Relaxed structures: Cr3Pt

In Cr3Pt, every Cr atom was replaced by Mn or W. Each began in the structure of Cr3Pt, and the atoms and the lattice relaxed within its symmetry.

Mn3Pt (Pm-3n), spin-polarized, not the ground state, relaxed in PBEsol (VASP):
{"group": "Pm-3n", "cell": {"a": 4.545}, "sites": [["Mn", "6c", 0, 0.5, 0.25], ["Pt", "2a", 0, 0, 0]]}

W3Pt (Pm-3n), held on the lattice of Cr3Pt, relaxed in PBEsol (VASP):
{"group": "Pm-3n", "cell": {"a": 4.613}, "sites": [["Pt", "2a", 0, 0, 0], ["W", "6c", 0, 0.5, 0.25]]}
